Relaxed structures: MgAg

In MgAg, one Mg atom in 16 was replaced by Cd or In. All runs used one cell of 32 atoms, in which the atoms and the lattice relaxed.

Cd substituting for Mg in MgAg (Pm-3m), 1 in 16, relaxed in PBE (VASP):
{"group": "Fm-3m", "cell": {"a": 13.344}, "sites": [["Ag", "32f", 0.1249, 0.1249, 0.1249], ["Ag", "32f", 0.1267, 0.1267, 0.3733], ["Cd", "4b", 0, 0, 0.5], ["Mg", "4a", 0, 0, 0], ["Mg", "8c", 0.25, 0.25, 0.25], ["Mg", "24d", 0, 0.25, 0.25], ["Mg", "24e", 0, 0, 0.2507]]}

Cd substituting for Mg in MgAg (Pm-3m), 1 in 16, relaxed in r2SCAN (VASP):
{"group": "Fm-3m", "cell": {"a": 13.208}, "sites": [["Ag", "32f", 0.125, 0.125, 0.125], ["Ag", "32f", 0.1264, 0.1264, 0.3736], ["Cd", "4b", 0, 0, 0.5], ["Mg", "4a", 0, 0, 0], ["Mg", "8c", 0.25, 0.25, 0.25], ["Mg", "24d", 0, 0.25, 0.25], ["Mg", "24e", 0, 0, 0.2504]]}

In substituting for Mg in MgAg (Pm-3m), 1 in 16, relaxed in PBE (VASP):
{"group": "Fm-3m", "cell": {"a": 13.359}, "sites": [["Ag", "32f", 0.1251, 0.1251, 0.1251], ["Ag", "32f", 0.127, 0.127, 0.373], ["In", "4b", 0, 0, 0.5], ["Mg", "4a", 0, 0, 0], ["Mg", "8c", 0.25, 0.25, 0.25], ["Mg", "24d", 0, 0.25, 0.25], ["Mg", "24e", 0, 0, 0.2495]]}

In substituting for Mg in MgAg (Pm-3m), 1 in 16, relaxed in r2SCAN (VASP):
{"group": "Fm-3m", "cell": {"a": 13.22}, "sites": [["Ag", "32f", 0.1252, 0.1252, 0.1252], ["Ag", "32f", 0.1267, 0.1267, 0.3733], ["In", "4b", 0, 0, 0.5], ["Mg", "4a", 0, 0, 0], ["Mg", "8c", 0.25, 0.25, 0.25], ["Mg", "24d", 0, 0.25, 0.25], ["Mg", "24e", 0, 0, 0.2495]]}
